Ga6AlAs6Sb (Cm)

The starting structure is that of GaAs (F-43m), with 1/7 of the Ga replaced by Al and 1/7 of the As replaced by Sb in one ordered arrangement.

How was it computed?
PBEsol: plane-wave DFT (GPAW), gave the structure
HSE06@PBE: hybrid DFT (GPAW), at the PBEsol geometry
PET-OMat-S: machine-learned potential, relaxed for itself

Computing times, on virtual CPUs of a shared server
Method | k-points | One run
PBEsol (GPAW) | 7×7×2 | 3.4 min on 8 CPUs
HSE06@PBE (GPAW) | 4×4×1 | 5.2 min on 2 CPUs
PET-OMat-S | n/a | under 1 s on 1 CPU
One run is the wall time to compute the 14-atom cell from scratch, at fixed geometry with those k-points, plus any analysis of its bands, orbitals and charges, which differs between methods.

What does the calculation predict?
Property | Method and value
Band gap (eV) | PBEsol gives 0.29, HSE06@PBE gives 1.00
Formation energy (eV/atom) | PBEsol gives −0.280, PET-OMat-S gives −0.303
Volume per atom (Å³) | PBEsol gives 23.80, PET-OMat-S gives 24.66
Bulk modulus (GPa) | PET-OMat-S gives 57

The PBEsol gap is so narrow that the bands may be crossed or inverted.

What is known of its stability?
At 0 K, PET-OMat-S finds no imaginary vibration in a supercell of 56 atoms.

Where are the atoms?
Monoclinic, Cm (No. 8), with a = 13.482 Å, b = 4.071 Å, c = 12.201 Å, β = 95.8°
Al 2a (0.2834, 0, 0.1563)
Ga 2a (0.0098, 0, 0.9979), 2a (0.5682, 0, 0.2863), 2a (0.1413, 0, 0.5670), 2a (0.7118, 0, 0.8452), 2a (0.8567, 0, 0.4340), 2a (0.4287, 0, 0.7139)
As 2a (0.3928, 0, 0.3295), 2a (0.9651, 0, 0.6094), 2a (0.5382, 0, 0.8894), 2a (0.1053, 0, 0.1820), 2a (0.6770, 0, 0.4622), 2a (0.2495, 0, 0.7422)
Sb 2a (0.8221, 0, 0.0346)

Al has 2 As at 2.45 and 2 Sb at 2.60 Å.